Relaxed structures from a DFT study of Cd on Ge's site in Ge (Fd-3m)

They can include metastable forms, forms that only their symmetry keeps from distorting, and reference structures, such as a clean host or a free molecule. Many lattices were held, and may come from another functional.

A supercell with the defect (1 Cd and 63 Ge atoms, charge -2), relaxed in r2SCAN:
64
Lattice="0 0 11.3609 0 -11.3609 0 11.3609 0 0" pbc="T T T"
Cd 0.709 -10.653 0.708
Ge 6.392 -10.651 0.71
Ge 3.559 -7.803 0.67
Ge 9.224 -7.802 0.749
Ge 0.711 -4.971 0.71
Ge 6.39 -4.972 0.71
Ge 3.562 -2.139 0.748
Ge 9.221 -2.141 0.67
Ge 4.952 -9.234 2.127
Ge 2.126 -6.409 2.127
Ge 7.797 -6.377 2.122
Ge 4.984 -3.563 2.123
Ge 10.654 -3.531 2.127
Ge 7.829 -0.706 2.127
Ge 10.624 -9.204 2.157
Ge 2.158 -0.736 2.156
Ge 6.388 -7.817 3.544
Ge 3.544 -4.973 3.544
Ge 9.237 -4.969 3.544
Ge 6.393 -2.125 3.544
Ge 3.56 -10.69 3.559
Ge 9.222 -10.612 3.559
Ge 0.671 -7.802 3.559
Ge 0.75 -2.139 3.557
Ge 2.127 -9.233 4.953
Ge 7.795 -9.239 4.985
Ge 4.966 -6.393 4.966
Ge 10.659 -6.377 4.985
Ge 2.119 -3.563 4.984
Ge 7.815 -3.545 4.966
Ge 4.983 -0.701 4.984
Ge 10.655 -0.705 4.953
Ge 0.711 -10.651 6.39
Ge 6.39 -10.652 6.39
Ge 3.546 -7.816 6.388
Ge 9.237 -7.818 6.392
Ge 0.71 -4.972 6.39
Ge 6.392 -4.97 6.39
Ge 3.543 -2.125 6.391
Ge 9.238 -2.125 6.388
Ge 4.984 -9.238 7.798
Ge 10.655 -9.234 7.83
Ge 2.121 -6.377 7.797
Ge 7.816 -6.394 7.816
Ge 10.66 -3.563 7.798
Ge 4.965 -3.545 7.815
Ge 2.127 -0.705 7.83
Ge 7.797 -0.701 7.797
Ge 9.222 -10.69 9.22
Ge 3.561 -10.612 9.222
Ge 0.751 -7.803 9.221
Ge 6.395 -7.817 9.236
Ge 3.545 -4.969 9.236
Ge 9.238 -4.972 9.237
Ge 0.673 -2.14 9.221
Ge 6.389 -2.125 9.235
Ge 2.156 -9.205 10.625
Ge 10.621 -0.738 10.623
Ge 7.83 -9.234 10.656
Ge 4.983 -6.377 10.66
Ge 10.656 -6.408 10.655
Ge 7.795 -3.564 10.66
Ge 2.127 -3.531 10.656
Ge 4.953 -0.705 10.655

A supercell with the defect (1 Cd and 215 Ge atoms, charge -2), relaxed in r2SCAN:
216
Lattice="0 0 17.0413 0 -17.0413 0 17.0413 0 0" pbc="T T T"
Cd 0.711 -16.332 0.709
Ge 6.379 -16.332 0.709
Ge 12.083 -16.332 0.709
Ge 3.564 -13.478 0.669
Ge 9.231 -13.493 0.709
Ge 14.899 -13.478 0.75
Ge 0.711 -10.663 0.709
Ge 6.409 -10.634 0.706
Ge 12.054 -10.634 0.712
Ge 3.55 -7.811 0.709
Ge 9.231 -7.811 0.709
Ge 14.913 -7.811 0.709
Ge 0.711 -4.959 0.709
Ge 6.409 -4.989 0.712
Ge 12.054 -4.989 0.706
Ge 3.564 -2.144 0.75
Ge 9.231 -2.13 0.709
Ge 14.899 -2.144 0.669
Ge 4.945 -14.915 2.127
Ge 10.655 -14.912 2.13
Ge 2.125 -12.095 2.127
Ge 7.808 -12.071 2.132
Ge 13.468 -12.048 2.121
Ge 4.969 -9.232 2.132
Ge 10.641 -9.221 2.131
Ge 16.332 -9.235 2.13
Ge 2.128 -6.385 2.13
Ge 7.819 -6.399 2.131
Ge 13.491 -6.388 2.132
Ge 4.992 -3.572 2.121
Ge 10.652 -3.549 2.132
Ge 16.335 -3.525 2.127
Ge 7.805 -0.708 2.13
Ge 13.515 -0.705 2.127
Ge 16.298 -14.878 2.163
Ge 2.162 -0.742 2.163
Ge 9.231 -16.332 3.548
Ge 6.381 -13.501 3.54
Ge 3.541 -10.662 3.54
Ge 0.711 -7.811 3.548
Ge 14.921 -4.961 3.54
Ge 12.082 -2.121 3.54
Ge 3.564 -16.373 3.563
Ge 14.899 -16.291 3.563
Ge 0.67 -13.478 3.563
Ge 12.075 -13.489 3.552
Ge 9.23 -10.652 3.55
Ge 14.91 -10.655 3.552
Ge 6.39 -7.812 3.55
Ge 12.073 -7.81 3.55
Ge 3.553 -4.968 3.552
Ge 9.232 -4.97 3.55
Ge 0.751 -2.144 3.563
Ge 6.388 -2.133 3.552
Ge 2.125 -14.915 4.947
Ge 16.335 -0.705 4.947
Ge 7.808 -14.91 4.97
Ge 13.468 -14.92 4.994
Ge 4.965 -12.075 4.966
Ge 10.65 -12.071 4.97
Ge 16.34 -12.048 4.994
Ge 2.13 -9.232 4.97
Ge 7.808 -9.232 4.971
Ge 13.491 -9.23 4.97
Ge 4.969 -6.39 4.97
Ge 10.652 -6.388 4.971
Ge 16.33 -6.388 4.97
Ge 2.12 -3.572 4.994
Ge 7.81 -3.549 4.97
Ge 13.495 -3.545 4.966
Ge 4.992 -0.7 4.994
Ge 10.652 -0.71 4.97
Ge 0.711 -16.332 6.378
Ge 6.409 -16.335 6.407
Ge 12.054 -16.329 6.407
Ge 3.541 -13.501 6.38
Ge 9.23 -13.491 6.389
Ge 14.91 -13.489 6.387
Ge 6.387 -10.655 6.386
Ge 12.073 -10.652 6.389
Ge 0.708 -10.634 6.407
Ge 3.551 -7.812 6.389
Ge 9.231 -7.811 6.389
Ge 14.911 -7.81 6.389
Ge 0.714 -4.989 6.407
Ge 6.39 -4.97 6.389
Ge 12.075 -4.967 6.386
Ge 3.553 -2.133 6.387
Ge 9.232 -2.131 6.389
Ge 14.921 -2.121 6.38
Ge 4.969 -14.91 7.809
Ge 10.641 -14.91 7.82
Ge 16.332 -14.912 7.806
Ge 2.13 -12.071 7.809
Ge 7.808 -12.071 7.809
Ge 13.491 -12.071 7.812
Ge 4.969 -9.232 7.809
Ge 10.651 -9.231 7.811
Ge 16.33 -9.221 7.82
Ge 2.13 -6.399 7.82
Ge 7.809 -6.389 7.811
Ge 13.491 -6.388 7.809
Ge 4.969 -3.549 7.812
Ge 10.652 -3.549 7.809
Ge 16.33 -3.549 7.809
Ge 2.128 -0.708 7.806
Ge 7.819 -0.71 7.82
Ge 13.491 -0.71 7.809
Ge 3.55 -16.332 9.23
Ge 9.231 -16.332 9.23
Ge 14.913 -16.332 9.23
Ge 0.711 -13.493 9.23
Ge 6.39 -13.491 9.229
Ge 12.073 -13.491 9.231
Ge 3.551 -10.652 9.229
Ge 9.231 -10.653 9.23
Ge 14.911 -10.652 9.231
Ge 0.711 -7.811 9.23
Ge 6.39 -7.811 9.23
Ge 12.073 -7.811 9.23
Ge 3.551 -4.97 9.231
Ge 9.231 -4.97 9.23
Ge 14.911 -4.97 9.229
Ge 0.711 -2.13 9.23
Ge 6.39 -2.131 9.231
Ge 12.073 -2.131 9.229
Ge 7.819 -14.91 10.642
Ge 2.13 -9.221 10.642
Ge 16.33 -6.399 10.642
Ge 10.641 -0.71 10.642
Ge 2.128 -14.912 10.657
Ge 13.491 -14.91 10.654
Ge 4.969 -12.071 10.651
Ge 10.652 -12.071 10.653
Ge 16.33 -12.071 10.654
Ge 7.809 -9.231 10.652
Ge 13.491 -9.232 10.653
Ge 4.969 -6.388 10.653
Ge 10.651 -6.389 10.652
Ge 2.13 -3.549 10.654
Ge 7.808 -3.549 10.653
Ge 13.491 -3.549 10.651
Ge 4.969 -0.71 10.654
Ge 16.332 -0.708 10.657
Ge 0.711 -16.332 12.082
Ge 6.409 -16.329 12.053
Ge 12.054 -16.335 12.053
Ge 3.553 -13.489 12.073
Ge 9.232 -13.491 12.071
Ge 14.921 -13.501 12.08
Ge 6.39 -10.652 12.071
Ge 12.075 -10.655 12.074
Ge 0.714 -10.634 12.053
Ge 3.551 -7.81 12.071
Ge 9.231 -7.811 12.071
Ge 14.911 -7.812 12.071
Ge 0.708 -4.989 12.053
Ge 6.387 -4.967 12.074
Ge 12.073 -4.97 12.071
Ge 3.541 -2.121 12.08
Ge 9.23 -2.131 12.071
Ge 14.91 -2.133 12.073
Ge 4.992 -14.92 13.469
Ge 10.652 -14.91 13.493
Ge 16.335 -14.915 13.516
Ge 7.81 -12.071 13.493
Ge 13.495 -12.075 13.497
Ge 2.12 -12.048 13.469
Ge 4.969 -9.23 13.493
Ge 10.652 -9.232 13.492
Ge 16.33 -9.232 13.493
Ge 2.13 -6.388 13.493
Ge 7.808 -6.388 13.492
Ge 13.491 -6.39 13.493
Ge 16.34 -3.572 13.469
Ge 4.965 -3.545 13.497
Ge 10.65 -3.549 13.493
Ge 2.125 -0.705 13.516
Ge 7.808 -0.71 13.493
Ge 13.468 -0.7 13.469
Ge 14.899 -16.373 14.897
Ge 3.564 -16.291 14.897
Ge 9.231 -16.332 14.912
Ge 0.751 -13.478 14.897
Ge 6.388 -13.489 14.908
Ge 12.082 -13.501 14.92
Ge 3.553 -10.655 14.908
Ge 9.232 -10.652 14.91
Ge 14.921 -10.662 14.92
Ge 0.711 -7.811 14.912
Ge 6.39 -7.81 14.91
Ge 12.073 -7.812 14.91
Ge 3.541 -4.961 14.92
Ge 9.23 -4.97 14.91
Ge 14.91 -4.968 14.908
Ge 0.67 -2.144 14.897
Ge 6.381 -2.121 14.92
Ge 12.075 -2.133 14.908
Ge 2.162 -14.878 16.3
Ge 7.805 -14.912 16.333
Ge 13.515 -14.915 16.336
Ge 10.652 -12.071 16.331
Ge 16.335 -12.095 16.336
Ge 4.992 -12.048 16.342
Ge 2.128 -9.235 16.333
Ge 7.819 -9.221 16.331
Ge 13.491 -9.232 16.331
Ge 4.969 -6.388 16.331
Ge 10.641 -6.399 16.331
Ge 16.332 -6.385 16.333
Ge 13.468 -3.572 16.342
Ge 2.125 -3.525 16.336
Ge 7.808 -3.549 16.331
Ge 4.945 -0.705 16.336
Ge 10.655 -0.708 16.333
Ge 16.298 -0.742 16.3

A supercell with the defect (1 Cd and 63 Ge atoms, charge -2), relaxed in HSE06 with r2SCAN's correction to the forces for the k-mesh:
64
Lattice="0 0 11.3504 0 -11.3504 0 11.3504 0 0" pbc="T T T"
Cd 0.71 -10.644 0.707
Ge 6.386 -10.642 0.709
Ge 3.558 -7.794 0.669
Ge 9.213 -7.793 0.748
Ge 0.71 -4.966 0.709
Ge 6.385 -4.966 0.708
Ge 3.56 -2.139 0.747
Ge 9.213 -2.139 0.67
Ge 4.947 -9.225 2.125
Ge 2.123 -6.403 2.124
Ge 7.788 -6.369 2.121
Ge 4.98 -3.56 2.121
Ge 10.645 -3.527 2.126
Ge 7.821 -0.704 2.125
Ge 10.611 -9.192 2.159
Ge 2.157 -0.738 2.157
Ge 6.383 -7.81 3.54
Ge 3.542 -4.97 3.54
Ge 9.229 -4.964 3.54
Ge 6.388 -2.123 3.54
Ge 3.558 -10.68 3.556
Ge 9.213 -10.602 3.557
Ge 0.671 -7.793 3.557
Ge 0.75 -2.138 3.556
Ge 2.123 -9.226 4.948
Ge 10.644 -0.704 4.949
Ge 7.788 -9.229 4.982
Ge 4.96 -6.389 4.962
Ge 10.648 -6.369 4.981
Ge 2.119 -3.561 4.98
Ge 7.807 -3.541 4.962
Ge 4.979 -0.7 4.98
Ge 0.71 -10.641 6.384
Ge 6.385 -10.643 6.384
Ge 3.542 -7.811 6.381
Ge 9.229 -7.81 6.386
Ge 0.711 -4.967 6.384
Ge 6.386 -4.967 6.383
Ge 3.542 -2.123 6.385
Ge 9.229 -2.123 6.381
Ge 4.98 -9.23 7.79
Ge 10.645 -9.225 7.823
Ge 2.119 -6.37 7.79
Ge 7.807 -6.388 7.809
Ge 10.649 -3.561 7.79
Ge 4.961 -3.541 7.808
Ge 2.124 -0.705 7.822
Ge 7.789 -0.7 7.79
Ge 9.213 -10.68 9.211
Ge 3.559 -10.604 9.211
Ge 0.75 -7.794 9.212
Ge 6.388 -7.81 9.228
Ge 3.543 -4.964 9.227
Ge 9.229 -4.969 9.227
Ge 0.672 -2.14 9.211
Ge 6.384 -2.124 9.226
Ge 2.157 -9.193 10.613
Ge 7.822 -9.225 10.647
Ge 10.644 -6.401 10.646
Ge 2.125 -3.528 10.646
Ge 4.948 -0.705 10.645
Ge 10.61 -0.74 10.611
Ge 4.979 -6.37 10.65
Ge 7.789 -3.56 10.65

A supercell with the defect (1 Cd and 63 Ge atoms, charge -2), relaxed in PBEsol with r2SCAN's correction to the forces for the k-mesh:
64
Lattice="0 0 11.4023 0 -11.4023 0 11.4023 0 0" pbc="T T T"
Cd 0.715 -10.69 0.712
Ge 6.417 -10.691 0.711
Ge 3.573 -7.833 0.671
Ge 0.714 -4.989 0.712
Ge 6.415 -4.989 0.713
Ge 9.258 -2.147 0.671
Ge 9.259 -7.832 0.752
Ge 3.573 -2.146 0.751
Ge 4.969 -9.268 2.133
Ge 2.133 -6.433 2.134
Ge 7.826 -6.4 2.131
Ge 5.001 -3.576 2.131
Ge 10.693 -3.543 2.135
Ge 7.859 -0.709 2.136
Ge 10.67 -9.244 2.158
Ge 2.157 -0.731 2.158
Ge 3.573 -10.73 3.569
Ge 9.258 -10.651 3.57
Ge 0.673 -7.831 3.57
Ge 6.413 -7.847 3.555
Ge 3.557 -4.992 3.555
Ge 9.272 -4.988 3.556
Ge 0.754 -2.146 3.57
Ge 6.416 -2.132 3.557
Ge 2.133 -9.267 4.969
Ge 7.825 -9.272 5.003
Ge 4.983 -6.418 4.984
Ge 10.698 -6.399 5.004
Ge 2.128 -3.575 5.002
Ge 7.843 -3.558 4.984
Ge 5.001 -0.702 5.003
Ge 10.693 -0.708 4.97
Ge 0.714 -10.69 6.413
Ge 6.415 -10.69 6.413
Ge 3.558 -7.847 6.411
Ge 9.272 -7.847 6.415
Ge 0.714 -4.989 6.414
Ge 6.415 -4.99 6.412
Ge 3.557 -2.132 6.415
Ge 9.271 -2.133 6.411
Ge 5.001 -9.272 7.827
Ge 2.129 -6.4 7.827
Ge 7.843 -6.418 7.844
Ge 4.982 -3.558 7.843
Ge 10.697 -3.576 7.826
Ge 7.825 -0.704 7.827
Ge 10.693 -9.268 7.86
Ge 2.133 -0.708 7.86
Ge 3.572 -10.651 9.256
Ge 9.258 -10.731 9.256
Ge 0.754 -7.832 9.256
Ge 6.416 -7.846 9.27
Ge 3.558 -4.987 9.27
Ge 9.271 -4.992 9.269
Ge 0.673 -2.147 9.256
Ge 6.412 -2.133 9.269
Ge 7.859 -9.266 10.694
Ge 2.156 -9.244 10.672
Ge 5.001 -6.398 10.7
Ge 10.693 -6.432 10.694
Ge 7.824 -3.576 10.699
Ge 2.133 -3.542 10.694
Ge 4.969 -0.708 10.694
Ge 10.67 -0.73 10.672
